Relaxed structures: C9H5N

In C9H5N, every H atom was replaced by F or Cl. Each began in the structure of C9H5N, and the atoms and the lattice relaxed within its symmetry.

C9H5N (P-1), relaxed in HSE06+D3 (VASP):
{"group": "P-1", "cell": {"a": 3.897, "b": 8.874, "c": 10.227, "alpha": 103.29, "beta": 91.86, "gamma": 92.55}, "sites": [["C", "2i", 0.0259, 0.7599, 0.7524], ["C", "2i", 0.0798, 0.2387, 0.1375], ["C", "2i", 0.1389, 0.7551, 0.6275], ["C", "2i", 0.2375, 0.7497, 0.5155], ["C", "2i", 0.3364, 0.8728, 0.3281], ["C", "2i", 0.3515, 0.744, 0.3846], ["C", "2i", 0.4129, 0.3906, 0.8198], ["C", "2i", 0.4495, 0.8605, 0.1994], ["C", "2i", 0.4811, 0.6091, 0.3079], ["H", "2i", 0.1864, 0.2438, 0.042], ["H", "2i", 0.2366, 0.9797, 0.383], ["H", "2i", 0.3114, 0.4942, 0.881], ["H", "2i", 0.4401, 0.9591, 0.1535], ["H", "2i", 0.4978, 0.5064, 0.3471], ["N", "2i", 0.4269, 0.268, 0.874]]}

C9F5N (P-1), relaxed in rVV10 (our DFT code):
{"group": "P-1", "cell": {"a": 4.564, "b": 9.204, "c": 9.933, "alpha": 70.88, "beta": 78.74, "gamma": 84.16}, "sites": [["C", "2i", 0.0055, 0.8771, 0.6946], ["C", "2i", 0.006, 0.7612, 0.6305], ["C", "2i", 0.1775, 0.2799, 0.8012], ["C", "2i", 0.207, 0.1221, 0.1843], ["C", "2i", 0.2164, 0.3481, 0.3031], ["C", "2i", 0.2193, 0.7531, 0.5098], ["C", "2i", 0.3752, 0.2681, 0.7038], ["C", "2i", 0.4098, 0.7438, 0.4074], ["C", "2i", 0.4193, 0.3343, 0.1833], ["F", "2i", 0.0337, 0.7058, 0.0978], ["F", "2i", 0.2028, 0.0129, 0.1214], ["F", "2i", 0.2158, 0.9842, 0.6389], ["F", "2i", 0.2281, 0.4647, 0.3556], ["F", "2i", 0.3615, 0.5628, 0.8777], ["N", "2i", 0.4154, 0.2248, 0.1251]]}

C9F5N (P-1), relaxed in r2SCAN+D3(BJ) (our DFT code):
{"group": "P-1", "cell": {"a": 4.585, "b": 9.172, "c": 9.96, "alpha": 70.7, "beta": 78.33, "gamma": 83.72}, "sites": [["C", "2i", 0.0092, 0.7611, 0.6302], ["C", "2i", 0.0098, 0.8761, 0.694], ["C", "2i", 0.1807, 0.2808, 0.7999], ["C", "2i", 0.2013, 0.1232, 0.1852], ["C", "2i", 0.2118, 0.3473, 0.3041], ["C", "2i", 0.2214, 0.7527, 0.51], ["C", "2i", 0.3759, 0.2689, 0.7027], ["C", "2i", 0.4105, 0.7433, 0.4081], ["C", "2i", 0.4126, 0.3334, 0.1846], ["F", "2i", 0.0268, 0.7047, 0.1002], ["F", "2i", 0.1963, 0.016, 0.1231], ["F", "2i", 0.2161, 0.9815, 0.6395], ["F", "2i", 0.2243, 0.462, 0.3559], ["F", "2i", 0.3729, 0.5652, 0.8757], ["N", "2i", 0.408, 0.225, 0.1265]]}

C9Cl5N (P-1), relaxed in rVV10 (our DFT code):
{"group": "P-1", "cell": {"a": 3.764, "b": 11.259, "c": 12.152, "alpha": 82.45, "beta": 89.13, "gamma": 83.0}, "sites": [["C", "2i", 0.0153, 0.7537, 0.2211], ["C", "2i", 0.0848, 0.247, 0.6825], ["C", "2i", 0.19, 0.2485, 0.5758], ["C", "2i", 0.2857, 0.2496, 0.4786], ["C", "2i", 0.3654, 0.1503, 0.3091], ["C", "2i", 0.3813, 0.6507, 0.805], ["C", "2i", 0.3896, 0.251, 0.3667], ["C", "2i", 0.469, 0.1576, 0.1974], ["C", "2i", 0.4797, 0.6464, 0.6938], ["Cl", "2i", 0.1481, 0.7537, 0.0932], ["Cl", "2i", 0.212, 0.0223, 0.3769], ["Cl", "2i", 0.2154, 0.5278, 0.881], ["Cl", "2i", 0.4385, 0.0373, 0.1236], ["Cl", "2i", 0.4435, 0.5209, 0.6301], ["N", "2i", 0.4068, 0.7457, 0.8576]]}

C9Cl5N (P-1), relaxed in r2SCAN+D3(BJ) (our DFT code):
{"group": "P-1", "cell": {"a": 3.783, "b": 11.336, "c": 12.208, "alpha": 82.77, "beta": 88.32, "gamma": 82.81}, "sites": [["C", "2i", 0.0106, 0.7538, 0.2244], ["C", "2i", 0.0846, 0.2474, 0.6795], ["C", "2i", 0.1871, 0.2491, 0.5732], ["C", "2i", 0.2814, 0.2502, 0.4768], ["C", "2i", 0.3662, 0.1511, 0.3091], ["C", "2i", 0.3779, 0.6534, 0.8037], ["C", "2i", 0.3876, 0.251, 0.3659], ["C", "2i", 0.4755, 0.1575, 0.1987], ["C", "2i", 0.4809, 0.6481, 0.6936], ["Cl", "2i", 0.138, 0.7546, 0.0975], ["Cl", "2i", 0.2129, 0.0258, 0.3758], ["Cl", "2i", 0.2136, 0.5331, 0.8791], ["Cl", "2i", 0.4487, 0.5242, 0.6308], ["Cl", "2i", 0.4507, 0.0386, 0.126], ["N", "2i", 0.3997, 0.7477, 0.8554]]}
